Crystal record: Sr2Fe2Al (C2)

The starting structure is that of Sr2Pd2Al (Fdd2), with Pd replaced by Fe.

Method
VASP relaxed the atoms and the lattice in PBE, with PBE PAW potentials (Al, Fe_pv, Sr_sv), a 520 eV cutoff, Gaussian smearing of 0.1 eV and 5×5×2 k-points along the computed cell's own vectors. The spins are collinear and spin–orbit coupling is left out, so no moment has an orbital part. An atom's moment is the part within a sphere round it, so the atoms' moments needn't add up to the cell's. In a test, such moments on V to Ni lay typically 0.2 to 0.4 μB from measured ordered moments. In a test, a search of spin orders like the one below ended with antiparallel spins for three in four known antiferromagnets, and with parallel ones for seven in eight ferromagnets.

Computing times, on virtual CPUs of a shared server
Method | k-points | Work | Runs | Total CPU time
PBE (VASP) | 5×5×2 | 1 cell of 20 atoms, relaxed | 20 | 28 h
A total includes any relaxation, mostly from another method's geometry, and further runs for band edges, spin states, other properties or references, whose cells and meshes can differ.

A machine-learned potential finds that the relaxed structure, once disturbed, distorts and gains about 30 meV per atom or more. The PBE formation energy is against the pure elements, each relaxed by the same method, and has no fitted corrections. In a test on known compounds, such values lay typically 0.05 eV per atom from measured enthalpies, and over 0.18 in one case of ten.

Results
Property | Method and value
Net spin moment of the 20-atom cell | PBE gives 0.00 μB
Formation energy | PBE gives 0.275 eV/atom
Volume | PBE gives 24.91 Å³ per atom

In PBE the state given has antiparallel spins that cancel, and no gap or one of under 0.1 eV. Its spins started with sizes of 3 μB on Fe. The cell was doubled to hold this order. The crystal was first relaxed from a start with parallel spins, and two other patterns of signs were then tried at that geometry. The lower lay 13 meV per atom of Fe below the first state, so it was relaxed in its turn and is the one given. The first had parallel spins, with a net moment of 17.07 μB for this cell. An order that wasn't tried may lie lower. The relaxation kept the symmetry of the atoms and their starting spins. Any distortions of under 0.02 Å were then averaged out. The crystal started in the space group Fdd2 and ended in C2. That change may belong to this one state at 0 K, and need not be seen in a sample.

As the formation energy is positive, the crystal is unstable against its elements in this method.

Structure
The crystal is monoclinic (C2). Its 20-atom cell in extended XYZ format, in Å:
20
Lattice="-5.0015 -0.0047 -3.0501 5.0015 0.0047 -3.0501 -0.0155 -16.3315 0" pbc="T T T"
Al 0 0 -6.07
Al -2.512 -12.251 -1.562
Al -0.008 -8.166 -3.02
Al 2.497 -4.081 -1.562
Fe 1.935 -6.28 -2.681
Fe -1.951 -10.052 -2.681
Fe 1.172 -10.124 -4.553
Fe -1.188 -6.207 -4.553
Fe -3.074 -14.45 -2.681
Fe 3.059 -1.881 -2.681
Fe 1.18 -1.958 -1.503
Fe -1.195 -14.373 -1.503
Sr -3.405 -7.276 -2.808
Sr 3.389 -9.056 -2.808
Sr 0.768 -3.282 -4.554
Sr -0.776 -4.884 -1.503
Sr 1.589 -15.437 -2.808
Sr -1.604 -0.895 -2.808
Sr 0.76 -11.448 -1.503
Sr -0.783 -13.05 -4.554

Spin moments in μB, in the same order of atoms:
PBE: 0.06 0.00 −0.06 0.00 2.24 2.24 2.17 2.17 −2.24 −2.24 −2.17 −2.17 −0.05 −0.05 0.02 −0.02 0.05 0.05 −0.02 0.02